Relaxed structures: Mo4S7Te

In Mo4S7Te, every Mo atom was replaced by Ti, Ge or Pt. Each began in the structure of Mo4S7Te, and the atoms and the lattice relaxed within its symmetry.

Mo4S7Te (R3m), relaxed in PBEsol (our DFT code):
{"group": "R3m", "cell": {"a": 6.948, "c": 15.92}, "sites": [["Mo", "3a", 0, 0, 0.3933], ["Mo", "9b", 0.1963, 0.3926, 0.2066], ["S", "3a", 0, 0, 0.6438], ["S", "9b", 0.1765, 0.353, 0.4572], ["S", "9b", 0.182, 0.3641, 0.9543], ["Te", "3a", 0, 0, 0.1083]]}

Ti4S7Te (R3m), relaxed in r2SCAN (our DFT code):
{"group": "R3m", "cell": {"a": 7.136, "c": 16.943}, "sites": [["S", "3a", 0, 0, 0.6268], ["S", "9b", 0.0141, 0.5071, 0.1293], ["S", "9b", 0.1766, 0.3533, 0.9571], ["Te", "3a", 0, 0, 0.1076], ["Ti", "3a", 0, 0, 0.3718], ["Ti", "9b", 0.1747, 0.3494, 0.2115]]}

Ti4S7Te (R3m), relaxed in HSE06 (our DFT code):
{"group": "R3m", "cell": {"a": 7.119, "c": 16.911}, "sites": [["S", "3a", 0, 0, 0.6262], ["S", "9b", 0.0142, 0.5071, 0.1299], ["S", "9b", 0.177, 0.3541, 0.9575], ["Te", "3a", 0, 0, 0.1084], ["Ti", "3a", 0, 0, 0.3704], ["Ti", "9b", 0.1748, 0.3497, 0.2109]]}

Ge4S7Te (R3m), relaxed in r2SCAN (our DFT code):
{"group": "R3m", "cell": {"a": 7.151, "c": 16.951}, "sites": [["Ge", "3a", 0, 0, 0.3763], ["Ge", "9b", 0.1708, 0.3415, 0.2093], ["S", "3a", 0, 0, 0.6237], ["S", "9b", 0.0169, 0.5085, 0.1291], ["S", "9b", 0.176, 0.3521, 0.9586], ["Te", "3a", 0, 0, 0.109]]}

Ge4S7Te (R3m), relaxed in HSE06 (our DFT code):
{"group": "R3m", "cell": {"a": 7.131, "c": 16.941}, "sites": [["Ge", "3a", 0, 0, 0.3765], ["Ge", "9b", 0.17, 0.34, 0.2094], ["S", "3a", 0, 0, 0.6225], ["S", "9b", 0.019, 0.5095, 0.1295], ["S", "9b", 0.1773, 0.3546, 0.9581], ["Te", "3a", 0, 0, 0.1103]]}

Pt4S7Te (R3m), relaxed in r2SCAN (our DFT code):
{"group": "R3m", "cell": {"a": 7.282, "c": 17.085}, "sites": [["Pt", "3a", 0, 0, 0.3752], ["Pt", "9b", 0.1701, 0.3402, 0.2098], ["S", "3a", 0, 0, 0.622], ["S", "9b", 0.0414, 0.5207, 0.1315], ["S", "9b", 0.1864, 0.3727, 0.9532], ["Te", "3a", 0, 0, 0.1194]]}

Pt4S7Te (R3m), relaxed in HSE06 (our DFT code):
{"group": "R3m", "cell": {"a": 7.271, "c": 17.042}, "sites": [["Pt", "3a", 0, 0, 0.3751], ["Pt", "9b", 0.1703, 0.3406, 0.2098], ["S", "3a", 0, 0, 0.6208], ["S", "9b", 0.0439, 0.522, 0.1317], ["S", "9b", 0.1876, 0.3752, 0.953], ["Te", "3a", 0, 0, 0.1207]]}

Pt4S7Te (R3m), relaxed in LDA (SIESTA):
{"group": "R3m", "cell": {"a": 7.143, "c": 16.743}, "sites": [["Pt", "3a", 0, 0, 0.3756], ["Pt", "9b", 0.1704, 0.3408, 0.2104], ["S", "3a", 0, 0, 0.6245], ["S", "9b", 0.0345, 0.5172, 0.1309], ["S", "9b", 0.1831, 0.3662, 0.9542], ["Te", "3a", 0, 0, 0.1134]]}

Pt4S7Te (R3m), held on the lattice of Mo4S7Te, relaxed in PBEsol (our DFT code):
{"group": "R3m", "cell": {"a": 6.947, "c": 15.921}, "sites": [["Pt", "3a", 0, 0, 0.3753], ["Pt", "9b", 0.1704, 0.3407, 0.2104], ["S", "3a", 0, 0, 0.6325], ["S", "9b", 0.0182, 0.5091, 0.1286], ["S", "9b", 0.1754, 0.3508, 0.9557], ["Te", "3a", 0, 0, 0.1081]]}

Pt4S7Te (R3m), held on the lattice of Mo4S7Te, relaxed in r2SCAN (our DFT code):
{"group": "R3m", "cell": {"a": 7.054, "c": 16.141}, "sites": [["Pt", "3a", 0, 0, 0.3752], ["Pt", "9b", 0.1702, 0.3403, 0.2101], ["S", "3a", 0, 0, 0.6301], ["S", "9b", 0.0241, 0.5121, 0.1293], ["S", "9b", 0.1782, 0.3563, 0.955], ["Te", "3a", 0, 0, 0.1114]]}

Pt4S7Te (R3m), held on the lattice of Mo4S7Te, relaxed in HSE06 (our DFT code):
{"group": "R3m", "cell": {"a": 7.032, "c": 15.918}, "sites": [["Pt", "3a", 0, 0, 0.3752], ["Pt", "9b", 0.1703, 0.3406, 0.2102], ["S", "3a", 0, 0, 0.6299], ["S", "9b", 0.0244, 0.5122, 0.1293], ["S", "9b", 0.1784, 0.3568, 0.9549], ["Te", "3a", 0, 0, 0.1116]]}
